Relaxed structures: Cr5Te8

In Cr5Te8 at 2 GPa, every Te atom was replaced by S or Se. Each began in the structure of Cr5Te8, and the atoms and the lattice relaxed at 2 GPa within its symmetry.

Cr5Te8 (P-3m1), at 2 GPa, spin-polarized, relaxed in PBE (Quantum ESPRESSO):
{"group": "P-3m1", "cell": {"a": 7.818, "c": 5.998}, "sites": [["Cr", "1a", 0, 0, 0], ["Cr", "1b", 0, 0, 0.5], ["Cr", "3e", 0, 0.5, 0], ["Te", "2d", "1/3", "2/3", 0.7502], ["Te", "6i", 0.169, 0.338, 0.2537]]}

Cr5S8 (P-3m1), at 2 GPa, spin-polarized, relaxed in PBE (Quantum ESPRESSO):
{"group": "P-3m1", "cell": {"a": 6.833, "c": 5.372}, "sites": [["Cr", "1a", 0, 0, 0], ["Cr", "1b", 0, 0, 0.5], ["Cr", "3e", 0, 0.5, 0], ["S", "2d", "1/3", "2/3", 0.7652], ["S", "6i", 0.1656, 0.3311, 0.249]]}

Cr5Se8 (P-3m1), at 2 GPa, spin-polarized, relaxed in PBE (Quantum ESPRESSO):
{"group": "P-3m1", "cell": {"a": 7.215, "c": 5.589}, "sites": [["Cr", "1a", 0, 0, 0], ["Cr", "1b", 0, 0, 0.5], ["Cr", "3e", 0, 0.5, 0], ["Se", "2d", "1/3", "2/3", 0.7568], ["Se", "6i", 0.1673, 0.3347, 0.2528]]}
